Computed properties of ZnAlB4 (Immm)

This crystal was modelled from MgAlB4 (Immm) by replacing Mg by Zn.

Method
Structure relaxed by r2SCAN in our DFT code. Relaxed separately: PBEsol (our DFT code).

Computing times, on virtual CPUs of a shared AMD EPYC server
Method | k-points | One run
r2SCAN (our DFT code) | 13×13×13 | 55 s on 1 CPU
PBEsol (our DFT code) | 13×13×13 | 46 s on 1 CPU
MVS (VASP) | 13×13×13 | not given
r2SCAN+D3(BJ) (GPAW) | 13×13×13 | not given
HSE06 (our DFT code) | 11×11×11 | 28 s on 6 CPUs
RPA@r2SCAN (VASP) | n/a | not given
One run is the wall time to compute the 6-atom cell from scratch, at fixed geometry with those k-points, plus any analysis of its bands, orbitals and charges, which differs between methods. The RPA's time for a cell covers about twenty starts of its program, on the primitive cell and several k-meshes, which count as one run.

The plasma energy is the unscreened one, from the bands' slopes on the Fermi surface, which was sampled on a fine grid of its own, and not on the k-mesh. It is not the plasmon's energy, which is shifted by transitions between bands. Among metals that have been measured, Drude fits to optical data mostly come within 10% of such values for simple and noble metals. They are up to about 40% lower for transition metals and their compounds, and lower still for strongly correlated ones. The mean over directions is a root mean square. The resistivity is only the part that phonons cause in a perfect, ordered crystal, by the Boltzmann equation with harmonic phonons and no thermal expansion. In tests, half of 74 compounds measured 1.1 to 2 times r2SCAN's value, or 1.2 to 2.1 times PBEsol's, in part from their defects. A quarter measured more, carbides often several times as much, and a few about a third less than was computed. The mean over directions is the inverse of the mean conductivity, and is near a polycrystal's value.

Properties
Method | Formation energy (eV/atom) | Volume per atom (Å³) | Resistivity from phonons at 300 K (mean over directions), in μΩ cm | Drude plasma energy (mean over directions), in eV
r2SCAN | 0.105 | 8.72 | 5.11 | 7.68
PBEsol | 0.091 | 8.66 | 4.69 | 7.77

It has no band gap in r2SCAN. It has none in HSE06 either.

Stability
At 0 K, r2SCAN finds no imaginary vibration in a supercell of 750 atoms, though the machine-learned potential SevenNet-l3i5 finds it unstable against strain. In r2SCAN it is unstable against its elements. The RPA's numerical error is about 5 meV per atom in a crystal with a clear gap and 15 in one without, or at times three times that, so it doesn't resolve smaller differences. In RPA@r2SCAN (VASP), at the r2SCAN geometry, this crystal's formation energy from the elements is 0.086 eV/atom.

Structure
The crystal is orthorhombic (Immm). Its primitive cell in extended XYZ format, in Å:
6
Lattice="-1.5124 2.6186 3.3019 1.5124 -2.6186 3.3019 1.5124 2.6186 -3.3019" pbc="T T T"
B 0 1.743 1.637
B 1.512 0.875 1.664
B 0 3.494 1.637
B 1.512 -0.875 1.664
Zn 0 0 0
Al 0 0 3.302